Relaxed structures: Ca2IrB

In Ca2IrB, every Ir atom was replaced by Cu, Pt or Au. Each began in the structure of Ca2IrB, and the atoms and the lattice relaxed within its symmetry.

Ca2IrB (R3m), relaxed in rSCAN (GPAW):
{"group": "R3m", "cell": {"a": 3.668, "c": 23.265}, "sites": [["B", "3a", 0, 0, 0.7574], ["Ca", "3a", 0, 0, 0.1818], ["Ca", "3a", 0, 0, 0.9995], ["Ir", "3a", 0, 0, 0.4239]]}

Ca2CuB (R3m), relaxed in PBEsol (our DFT code):
{"group": "R3m", "cell": {"a": 3.77, "c": 21.778}, "sites": [["B", "3a", 0, 0, 0.2427], ["Ca", "3a", 0, 0, 0.8267], ["Ca", "3a", 0, 0, 0.9919], ["Cu", "3a", 0, 0, 0.576]]}

Ca2CuB (R3m), relaxed in rSCAN (GPAW):
{"group": "R3m", "cell": {"a": 3.813, "c": 22.093}, "sites": [["B", "3a", 0, 0, 0.2427], ["Ca", "3a", 0, 0, 0.8271], ["Ca", "3a", 0, 0, 0.9915], ["Cu", "3a", 0, 0, 0.576]]}

Ca2PtB (R3m), relaxed in PBEsol (our DFT code):
{"group": "R3m", "cell": {"a": 3.746, "c": 22.648}, "sites": [["B", "3a", 0, 0, 0.2426], ["Ca", "3a", 0, 0, 0.8203], ["Ca", "3a", 0, 0, 0.9983], ["Pt", "3a", 0, 0, 0.576]]}

Ca2PtB (R3m), relaxed in rSCAN (GPAW):
{"group": "R3m", "cell": {"a": 3.775, "c": 22.938}, "sites": [["B", "3a", 0, 0, 0.7574], ["Ca", "3a", 0, 0, 0.0016], ["Ca", "3a", 0, 0, 0.1797], ["Pt", "3a", 0, 0, 0.4239]]}

Ca2AuB (R3m), relaxed in PBEsol (our DFT code):
{"group": "R3m", "cell": {"a": 3.936, "c": 21.998}, "sites": [["Au", "3a", 0, 0, 0.4239], ["B", "3a", 0, 0, 0.7574], ["Ca", "3a", 0, 0, 0.0058], ["Ca", "3a", 0, 0, 0.1756]]}

Ca2AuB (R3m), relaxed in rSCAN (GPAW):
{"group": "R3m", "cell": {"a": 3.993, "c": 22.266}, "sites": [["Au", "3a", 0, 0, 0.4239], ["B", "3a", 0, 0, 0.7575], ["Ca", "3a", 0, 0, 0.0067], ["Ca", "3a", 0, 0, 0.1746]]}

Ca2AuB (R3m), held on the lattice of Ca2IrB, relaxed in r2SCAN (our DFT code):
{"group": "R3m", "cell": {"a": 3.672, "c": 23.237}, "sites": [["Au", "3a", 0, 0, 0.4239], ["B", "3a", 0, 0, 0.7575], ["Ca", "3a", 0, 0, 0.1822], ["Ca", "3a", 0, 0, 0.999]]}

Ca2AuB (R3m), held on the lattice of Ca2IrB, relaxed in PBEsol (our DFT code):
{"group": "R3m", "cell": {"a": 3.648, "c": 22.983}, "sites": [["Au", "3a", 0, 0, 0.4239], ["B", "3a", 0, 0, 0.7577], ["Ca", "3a", 0, 0, 0.1826], ["Ca", "3a", 0, 0, 0.9986]]}

Ca2AuB (R3m), held on the lattice of Ca2IrB, relaxed in rSCAN (GPAW):
{"group": "R3m", "cell": {"a": 3.667, "c": 23.266}, "sites": [["Au", "3a", 0, 0, 0.5761], ["B", "3a", 0, 0, 0.2424], ["Ca", "3a", 0, 0, 0.0016], ["Ca", "3a", 0, 0, 0.8172]]}
